Relaxed structures: In5As4Sb

In In5As4Sb, every In atom was replaced by Al or Ga. Each began in the structure of In5As4Sb, and the atoms and the lattice relaxed within its symmetry.

Al5As4Sb (R3m), relaxed in HSE06 (our DFT code):
{"group": "R3m", "cell": {"a": 4.086, "c": 50.126}, "sites": [["Al", "3a", 0, 0, 0.0017], ["Al", "3a", 0, 0, 0.1965], ["Al", "3a", 0, 0, 0.4], ["Al", "3a", 0, 0, 0.6036], ["Al", "3a", 0, 0, 0.7983], ["As", "3a", 0, 0, 0.0509], ["As", "3a", 0, 0, 0.4492], ["As", "3a", 0, 0, 0.6527], ["As", "3a", 0, 0, 0.8475], ["Sb", "3a", 0, 0, 0.2495]]}

Ga5As4Sb (R3m), relaxed in HSE06 (our DFT code):
{"group": "R3m", "cell": {"a": 4.084, "c": 50.056}, "sites": [["As", "3a", 0, 0, 0.0508], ["As", "3a", 0, 0, 0.4492], ["As", "3a", 0, 0, 0.6523], ["As", "3a", 0, 0, 0.8477], ["Ga", "3a", 0, 0, 0.0015], ["Ga", "3a", 0, 0, 0.197], ["Ga", "3a", 0, 0, 0.4], ["Ga", "3a", 0, 0, 0.6033], ["Ga", "3a", 0, 0, 0.7984], ["Sb", "3a", 0, 0, 0.2498]]}

Ga5As4Sb (R3m), relaxed in LDA (CP2K):
{"group": "R3m", "cell": {"a": 4.04, "c": 49.502}, "sites": [["As", "3a", 0, 0, 0.0508], ["As", "3a", 0, 0, 0.4492], ["As", "3a", 0, 0, 0.6523], ["As", "3a", 0, 0, 0.8477], ["Ga", "3a", 0, 0, 0.0015], ["Ga", "3a", 0, 0, 0.197], ["Ga", "3a", 0, 0, 0.4], ["Ga", "3a", 0, 0, 0.6033], ["Ga", "3a", 0, 0, 0.7984], ["Sb", "3a", 0, 0, 0.2498]]}

Ga5As4Sb (R3m), held on the lattice of In5As4Sb, relaxed in r2SCAN (our DFT code):
{"group": "R3m", "cell": {"a": 4.383, "c": 53.742}, "sites": [["As", "3a", 0, 0, 0.0505], ["As", "3a", 0, 0, 0.449], ["As", "3a", 0, 0, 0.6521], ["As", "3a", 0, 0, 0.8474], ["Ga", "3a", 0, 0, 0.0016], ["Ga", "3a", 0, 0, 0.1969], ["Ga", "3a", 0, 0, 0.4], ["Ga", "3a", 0, 0, 0.6034], ["Ga", "3a", 0, 0, 0.7984], ["Sb", "3a", 0, 0, 0.2507]]}

Ga5As4Sb (R3m), held on the lattice of In5As4Sb, relaxed in PBEsol (our DFT code):
{"group": "R3m", "cell": {"a": 4.365, "c": 53.531}, "sites": [["As", "3a", 0, 0, 0.1526], ["As", "3a", 0, 0, 0.3477], ["As", "3a", 0, 0, 0.551], ["As", "3a", 0, 0, 0.9493], ["Ga", "3a", 0, 0, 0.2019], ["Ga", "3a", 0, 0, 0.3963], ["Ga", "3a", 0, 0, 0.6], ["Ga", "3a", 0, 0, 0.8034], ["Ga", "3a", 0, 0, 0.9982], ["Sb", "3a", 0, 0, 0.7494]]}

Ga5As4Sb (R3m), held on the lattice of In5As4Sb, relaxed in HSE06 (our DFT code):
{"group": "R3m", "cell": {"a": 4.381, "c": 53.744}, "sites": [["As", "3a", 0, 0, 0.0505], ["As", "3a", 0, 0, 0.449], ["As", "3a", 0, 0, 0.652], ["As", "3a", 0, 0, 0.8476], ["Ga", "3a", 0, 0, 0.0015], ["Ga", "3a", 0, 0, 0.1971], ["Ga", "3a", 0, 0, 0.4], ["Ga", "3a", 0, 0, 0.6031], ["Ga", "3a", 0, 0, 0.7985], ["Sb", "3a", 0, 0, 0.2507]]}

Ga5As4Sb (R3m), held on the lattice of In5As4Sb, relaxed in LDA (CP2K):
{"group": "R3m", "cell": {"a": 4.336, "c": 53.131}, "sites": [["As", "3a", 0, 0, 0.1525], ["As", "3a", 0, 0, 0.3478], ["As", "3a", 0, 0, 0.551], ["As", "3a", 0, 0, 0.9493], ["Ga", "3a", 0, 0, 0.2018], ["Ga", "3a", 0, 0, 0.3965], ["Ga", "3a", 0, 0, 0.6], ["Ga", "3a", 0, 0, 0.8033], ["Ga", "3a", 0, 0, 0.9983], ["Sb", "3a", 0, 0, 0.7494]]}
